Relaxed structures: PbTiO3

The amount of Sc in PbTiO3 was varied, by putting it in place of one Ti atom in cells of 30 and 20 atoms. In each cell the atoms and the lattice relaxed.

Sc substituting for Ti in PbTiO3 (P4mm), 16.7% Sc, relaxed in r2SCAN (VASP):
30
Lattice="3.8801 3.8765 -4.4082 3.8801 -3.8765 -4.4082 -3.8739 0 -8.8111" pbc="T T T"
Pb 3.863 -0.002 -17.016
Ti 1.923 1.938 -15.064
Ti 1.944 -1.938 -15.019
O 1.948 -1.938 -13.256
O 1.935 1.938 -13.305
Pb -0.017 0.002 -12.608
Pb 3.917 0.031 -12.6
O -0.088 -1.938 -11.113
O 1.945 0.081 -11.126
O 5.854 -0.007 -11.04
O -0.019 1.938 -11.047
Sc 1.949 -1.938 -10.65
Ti 1.94 1.938 -10.638
O 1.969 1.938 -8.867
O 1.965 -1.938 -8.673
Pb 0.037 -0.031 -8.192
Pb 3.857 -0.028 -8.207
O -1.935 -0.081 -6.718
O 5.793 -0.012 -6.662
O 0.101 1.938 -6.7
O 3.878 1.938 -6.695
O 0.011 -1.938 -6.646
O 3.9 -1.938 -6.626
O 1.974 0.007 -6.632
Ti 1.948 -1.938 -6.272
Ti 1.957 1.938 -6.226
O 1.92 -1.938 -4.498
O 1.94 1.938 -4.454
Pb -0.023 0.028 -3.798
O 1.913 0.012 -2.253

Sc substituting for Ti in PbTiO3 (P4mm), 16.7% Sc, relaxed in PBEsol (Quantum ESPRESSO):
30
Lattice="3.8613 3.8576 -4.3649 3.8613 -3.8576 -4.3649 -3.8561 0 -8.7254" pbc="T T T"
Pb 3.845 0 -16.86
Ti 1.935 -1.929 -14.879
Ti 1.914 1.929 -14.921
O 1.929 1.929 -13.166
O 1.944 -1.929 -13.12
Pb -0.016 0 -12.495
Pb 3.898 0.031 -12.487
O -0.082 -1.929 -11.009
O 1.936 0.076 -11.02
O 5.823 -0.006 -10.926
O -0.017 1.929 -10.944
Sc 1.939 -1.929 -10.551
Ti 1.93 1.929 -10.539
O 1.959 1.929 -8.771
O 1.956 -1.929 -8.587
Pb 0.037 -0.031 -8.122
Pb 3.836 -0.028 -8.133
O -1.925 -0.076 -6.655
O 0.009 -1.929 -6.579
O 3.879 -1.929 -6.554
O 1.962 0.006 -6.561
O 5.766 -0.011 -6.597
O 0.096 1.929 -6.635
O 3.857 1.929 -6.625
Ti 1.936 -1.929 -6.209
Ti 1.944 1.929 -6.163
O 1.904 -1.929 -4.436
O 1.925 1.929 -4.394
Pb -0.025 0.028 -3.768
O 1.905 0.011 -2.232

Sc substituting for Ti in PbTiO3 (P4mm), 25% Sc, relaxed in r2SCAN (VASP):
{"group": "I4mm", "cell": {"a": 7.761, "c": 8.884}, "sites": [["O", "2a", 0, 0, 0.2583], ["O", "2a", 0, 0, 0.7371], ["O", "4b", 0, 0.5, 0.2579], ["O", "8d", 0, 0.2494, 0.5027], ["O", "8d", 0, 0.2604, 0.0138], ["Pb", "8c", 0.246, 0.246, 0.6778], ["Sc", "2a", 0, 0, 0.9598], ["Ti", "2a", 0, 0, 0.4578], ["Ti", "4b", 0, 0.5, 0.4569]]}

Sc substituting for Ti in PbTiO3 (P4mm), 25% Sc, relaxed in PBEsol (Quantum ESPRESSO):
{"group": "I4mm", "cell": {"a": 7.714, "c": 8.837}, "sites": [["O", "2a", 0, 0, 0.2577], ["O", "2a", 0, 0, 0.7373], ["O", "4b", 0, 0.5, 0.2571], ["O", "8d", 0, 0.2495, 0.5027], ["O", "8d", 0, 0.2599, 0.014], ["Pb", "8c", 0.246, 0.246, 0.6782], ["Sc", "2a", 0, 0, 0.9594], ["Ti", "2a", 0, 0, 0.4577], ["Ti", "4b", 0, 0.5, 0.4568]]}
